Relaxed structures from a DFT study of Ru on Cu's site in Cu2O (Pn-3m)

They can include metastable forms and reference structures, such as a clean host or a free molecule. Learned potentials proposed many of the starting structures, and made any amorphous part.

A periodic cell (Cu35O18Ru, charge +1, net moment 4 μB), relaxed in DD-RSH-CAM:
54
Lattice="0 -4.2466 -8.4931 -8.4931 0 4.2466 -4.2466 8.4931 0" pbc="T T T"
O -3.22 1.149 -7.486
Cu -4.274 2.252 -6.452
Cu -4.242 -2.133 -6.412
Cu -2.183 0.058 -6.414
Cu -6.357 4.242 -6.387
O -5.272 -1.05 -5.357
O -1.134 -1.034 -5.367
O -9.514 3.227 -5.278
O -5.272 3.226 -5.282
Cu -6.312 -2.097 -4.259
Cu -4.243 0.022 -4.277
Cu -10.697 2.278 -4.273
Cu -2.135 -2.087 -4.249
Cu -8.473 -0.008 -4.247
Cu -6.332 2.139 -4.247
Cu -8.447 4.282 -4.215
Cu -4.188 4.255 -4.207
O -7.427 1.085 -3.209
O -3.205 1.091 -3.201
O -7.361 -3.118 -3.121
O -7.38 5.332 -3.149
Cu -6.38 -0.005 -2.167
Cu -2.17 -0.012 -2.162
Cu -8.507 -2.085 -2.11
Cu -4.242 -2.123 -2.124
Cu -8.476 2.123 -2.135
Cu -4.254 2.124 -2.115
Cu -10.56 4.259 -2.088
Cu -6.35 4.25 -2.083
Cu -4.225 6.333 -2.139
O -5.35 -1.085 -1.1
O -5.371 7.365 -1.127
O -9.525 3.157 -1.05
O -5.304 3.16 -1.04
Cu -8.544 -0.007 -0.042
Cu -4.285 -0.034 -0.034
Cu -2.037 1.97 0.024
Cu -10.612 2.124 -0.002
Cu -6.401 2.108 -0.002
Cu -8.489 4.227 0.027
Cu -4.26 4.254 -0.002
Cu -10.596 6.334 -0.001
Cu -6.42 6.345 0.011
O -7.461 1.022 1.033
O -3.22 1.022 1.031
O -11.597 5.282 1.116
O -7.462 5.3 1.109
Cu -6.376 0.007 2.139
Cu -6.367 4.248 2.122
Cu -8.459 1.996 2.203
Cu -10.55 4.19 2.164
Cu -8.492 6.383 2.164
O -9.514 3.098 3.237
Ru -8.49 0 4.245

A periodic cell (Cu35O18Ru, charge -1, atomic moments summing to 2 μB), relaxed in r2SCAN:
54
Lattice="0 -4.2466 -8.4931 -8.4931 0 4.2466 -4.2466 8.4931 0" pbc="T T T"
O -3.175 1.073 -7.399
Cu -4.261 -2.129 -6.381
Cu -2.157 -0.025 -6.363
Cu -4.247 2.22 -6.401
Cu -6.288 4.249 -6.436
O -1.11 -1.079 -5.29
O -5.292 -1.043 -5.322
O -9.51 3.182 -5.323
O -5.316 3.2 -5.24
Cu -6.376 -2.139 -4.321
Cu -8.527 -0.005 -4.29
Cu -4.256 0.032 -4.251
Cu -8.453 4.227 -4.26
Ru -8.479 -4.234 -4.238
Cu -2.158 -2.135 -4.226
Cu -6.377 2.12 -4.22
Cu -2.124 2.118 -4.247
Cu -10.68 2.213 -4.244
Cu -4.242 4.261 -4.21
O -7.446 1.018 -3.217
O -3.218 1.106 -3.18
O -7.436 5.29 -3.157
O -7.318 -3.089 -3.073
Cu -6.372 -0.008 -2.151
Cu -8.562 -2.137 -2.121
Cu -2.138 0.071 -2.117
Cu -8.486 2.069 -2.143
Cu -4.25 2.173 -2.102
Cu -10.596 4.173 -2.126
Cu -6.364 4.254 -2.095
Cu -8.49 6.368 -2.125
Cu -4.178 6.397 -2.121
O -5.398 7.361 -1.153
O -5.297 -1.046 -1.092
O -9.521 3.131 -1.064
O -5.292 3.225 -1.03
Cu -8.499 -0.012 -0.035
Cu -4.279 0.019 0.011
Cu -2.034 2.037 -0.005
Cu -6.356 2.12 -0.025
Cu -8.478 4.21 -0.005
Cu -4.211 4.254 0.036
Cu -10.582 6.386 -0.022
Cu -6.359 6.391 0.065
O -7.417 1.041 0.995
O -11.638 5.337 1.043
O -3.208 1.059 1.066
O -7.435 5.284 1.059
Cu -8.479 2.034 2.149
Cu -6.365 4.24 2.115
Cu -10.588 4.28 2.111
Cu -8.464 6.37 2.115
Cu -6.431 -0.002 2.186
O -9.56 3.182 3.137
